Relaxed structures: V2Ni13

One point defect at a time was put into V2Ni13: V vacancy; Ni vacancy (site 4 of 7). The perfect cell has 30 atoms. Its lattice was held, and the atoms relaxed.

V2Ni13 (P-1), relaxed in PBEsol:
{"group": "P-1", "cell": {"a": 4.27, "b": 6.014, "c": 6.52, "alpha": 72.12, "beta": 83.61, "gamma": 89.82}, "sites": [["Ni", "1a", 0, 0, 0], ["Ni", "2i", 0.0668, 0.1343, 0.6037], ["Ni", "2i", 0.1327, 0.2677, 0.2015], ["Ni", "2i", 0.2672, 0.5338, 0.3979], ["Ni", "2i", 0.3322, 0.6692, 0.9955], ["Ni", "2i", 0.398, 0.7986, 0.5986], ["Ni", "2i", 0.4692, 0.9313, 0.2005], ["V", "2i", 0.2008, 0.4036, 0.8]]}

A neutral V vacancy in V2Ni13 (P-1), 30-atom cell, spin-polarized, relaxed in PBEsol:
29
Lattice="-4.2466 6.0176 0.0033 -3.5436 1.9984 6.1645 4.2933 6.0105 0.004" pbc="T T T"
Ni -1.416 1.998 0.031
Ni -1.38 8.018 0.028
V -0.705 4.009 1.214
Ni -2.107 5.999 1.22
Ni 2.167 6.009 1.242
Ni -3.527 8.035 1.242
Ni 0.745 8.031 1.238
V -0.668 10.003 1.253
Ni 0.022 5.993 2.445
Ni -1.394 2.015 2.487
Ni -2.824 4.008 2.456
Ni -4.251 6.009 2.461
Ni -1.39 8.03 2.478
Ni -2.809 10.023 2.467
Ni -0.665 4.006 3.735
Ni -2.109 5.999 3.696
Ni 0.745 8.016 3.712
Ni -3.499 8.057 3.738
Ni -0.698 10.01 3.741
Ni -2.109 11.978 3.71
V -2.82 4.024 4.925
Ni -4.249 5.997 4.921
Ni 0.031 5.984 4.927
Ni -5.659 8.018 4.929
Ni -1.389 8.02 4.932
Ni -2.108 6.018 6.145
Ni -2.101 11.993 6.126
Ni -3.505 8.046 6.15
Ni 0.744 8.004 6.158

A neutral V vacancy in V2Ni13 (P-1), 30-atom cell, spin-polarized, relaxed in r2SCAN (doubtful):
29
Lattice="-4.2558 6.0302 0.0022 -3.552 2.0011 6.1796 4.3063 6.0257 0.0033" pbc="T T T"
Ni -1.379 8.037 0.03
Ni 2.878 8.023 0.036
V -0.703 4.011 1.208
Ni -2.101 6.019 1.227
Ni 2.178 6.028 1.244
Ni 0.747 8.045 1.247
V -0.663 10.031 1.249
Ni -3.535 8.049 1.254
Ni 0.028 6.008 2.449
Ni -1.396 2.012 2.492
Ni -2.83 4.011 2.46
Ni -4.257 6.026 2.463
Ni -1.395 8.045 2.485
Ni -2.815 10.045 2.47
Ni -0.666 4.013 3.745
Ni -2.111 6.016 3.702
Ni 0.749 8.028 3.725
Ni -0.697 10.036 3.747
Ni -2.114 11.999 3.723
Ni -3.508 8.079 3.756
V -2.836 4.04 4.946
Ni -4.258 6.007 4.926
Ni 0.037 5.991 4.926
Ni -5.674 8.031 4.938
Ni -1.397 8.04 4.935
Ni -2.104 12.022 6.137
Ni -2.108 6.031 6.156
Ni 0.751 8.022 6.173
Ni -3.505 8.074 6.16

A neutral Ni vacancy (site 4 of 7) in V2Ni13 (P-1), 30-atom cell, relaxed in PBEsol:
29
Lattice="-4.2466 6.0176 0.0033 -3.5436 1.9984 6.1645 4.2933 6.0105 0.004" pbc="T T T"
Ni -1.401 2.003 0.033
Ni -4.246 6.02 0.012
Ni -1.396 8.017 0.027
Ni -2.094 6.01 1.241
Ni 0.733 8.022 1.226
V -0.653 3.989 1.253
Ni 2.162 5.969 1.259
Ni -3.516 8.065 1.275
V -0.729 10.001 1.266
Ni 0.042 5.963 2.44
Ni -1.403 2.011 2.478
Ni -2.829 4.005 2.454
Ni -4.251 6.004 2.452
Ni -1.395 8.057 2.477
Ni -0.66 4.007 3.692
Ni -2.108 6.001 3.691
Ni 0.745 8.018 3.719
Ni -3.508 8.058 3.714
Ni -0.696 10.017 3.699
Ni -2.104 11.975 3.684
V -2.824 4.022 4.93
Ni -4.241 5.997 4.925
Ni 0.037 5.996 4.924
Ni -5.669 8.026 4.927
Ni -1.397 8.026 4.933
V -2.794 10.043 4.902
Ni -2.112 6.019 6.157
Ni -3.517 8.012 6.165
Ni -2.095 12.026 6.162

A neutral Ni vacancy (site 4 of 7) in V2Ni13 (P-1), 30-atom cell, relaxed in r2SCAN:
29
Lattice="-4.2558 6.0302 0.0022 -3.552 2.0011 6.1796 4.3063 6.0257 0.0033" pbc="T T T"
Ni -1.404 2.008 0.036
Ni -4.256 6.032 0.011
Ni -1.397 8.036 0.027
Ni -2.096 6.023 1.242
Ni 0.737 8.04 1.231
V -0.649 3.995 1.257
Ni 2.17 5.983 1.261
Ni -3.522 8.081 1.279
V -0.731 10.022 1.269
Ni 0.044 5.975 2.444
Ni -1.405 2.013 2.486
Ni -2.834 4.012 2.458
Ni -4.26 6.017 2.456
Ni -1.396 8.076 2.484
Ni -0.66 4.016 3.7
Ni -2.112 6.015 3.698
Ni 0.749 8.036 3.729
Ni -3.514 8.076 3.724
Ni -0.695 10.039 3.708
Ni -2.106 12.001 3.689
V -2.83 4.032 4.941
Ni -4.251 6.009 4.935
Ni 0.038 6.01 4.933
Ni -5.682 8.043 4.938
Ni -1.399 8.044 4.945
V -2.797 10.067 4.911
Ni -2.116 6.032 6.171
Ni -3.523 8.03 6.179
Ni -2.097 12.053 6.172
